Relaxed structures: Mn4Se3Te

In a sheet of Mn4Se3Te, every Mn atom was replaced by Fe or Zn. Each began in the structure of Mn4Se3Te, and the atoms and the in-plane lattice relaxed within its symmetry.

A sheet of Fe4Se3Te, relaxed in PBEsol (VASP) (doubtful):
8
Lattice="3.6545 0 0 0 7.3012 0 0 0 16.2355" pbc="T T F"
Se 0 1.829 6.634
Se 0 5.472 6.634
Fe 0 0 7.994
Fe 1.827 1.804 7.991
Fe 0 3.651 7.992
Fe 1.827 5.497 7.991
Se 1.827 0 9.367
Te 1.827 3.651 9.611

A sheet of Zn4Se3Te, relaxed in PBEsol (VASP):
8
Lattice="4.0575 0 0 0 8.0982 0 0 0 16.1628" pbc="T T F"
Se 0 2.038 6.481
Se 0 6.06 6.481
Zn 0 0 7.944
Zn 2.029 2.025 7.962
Zn 0 4.049 7.982
Zn 2.029 6.073 7.962
Se 2.029 0 9.42
Te 2.029 4.049 9.707
